Orthorhombic ZrTi3Pb2O4 from first principles

ZrTi3Pb2O4 was built from Zr2PbO2 (I4/mmm) by replacing 75% of the Zr by Ti in an ordered pattern.

How was it computed?
r2SCAN: meta-GGA DFT, gave the structure
HSE06: hybrid DFT, relaxed for itself
PBEsol: plane-wave DFT, relaxed for itself

Computing times, on virtual CPUs of a shared AMD EPYC server
Method | k-points | One run
r2SCAN | 6×6×6 | 2.8 min on 1 CPU
PBEsol | 6×6×6 | 85 s on 1 CPU
r2SCAN+rVV10 | 6×6×6 | 97 s on 1 CPU
HSE06 | 6×6×6 | 3.5 min on 8 CPUs
One run is the wall time to compute the 10-atom cell from scratch, at fixed geometry with those k-points, plus any analysis of its bands, orbitals and charges, which differs between methods.

r2SCAN tends to overstate a metal's moments. HSE06 tends to make a metal's bands too wide and its moments too large, so a GGA is often nearer to measurement. The density of states is a broadened average over interpolated bands, and can be 20% or more from the value at the Fermi level itself. The spins were started parallel, and another order may lie lower.

What does the calculation predict?
Method | Formation energy (eV/atom) | Spin moment per atom (μB) | Volume per atom (Å³) | Density of states within 0.4 eV of E_F (states/eV per atom)
r2SCAN | −2.080 | 0.26 | 15.40 | 0.55
HSE06 | −2.034 | 0.29 | 15.92 | 0.15
PBEsol | n/a | 0.14 | n/a | 0.71

It has no band gap in r2SCAN, and the states at the Fermi level are mainly Ti d. It has none in HSE06 either. PBEsol+DMFT in the program w2dynamics has no result, as it moved more charge than its fixed density allows.

What is known of its stability?
At 0 K, r2SCAN finds no imaginary vibration at the zone centre, though the machine-learned potential MACE-MPA-0 finds it unstable, with imaginary vibration at the zone centre (down to 42i cm⁻¹).

Where are the atoms?
The crystal is orthorhombic (Amm2). Its primitive cell in extended XYZ format, in Å:
10
Lattice="-3.5515 3.5515 0 -3.5505 -3.5505 0 1.7752 1.7752 6.1055" pbc="T T T"
O -3.551 1.797 3.041
O 0 1.755 3.041
O -1.797 3.551 3.041
O -1.755 0 3.041
Ti 0 0 4.022
Ti -1.776 1.776 1.981
Ti -1.775 -1.775 2.035
Zr -3.551 0.001 4.125
Pb 0 0 0.049
Pb -3.551 0.001 0.047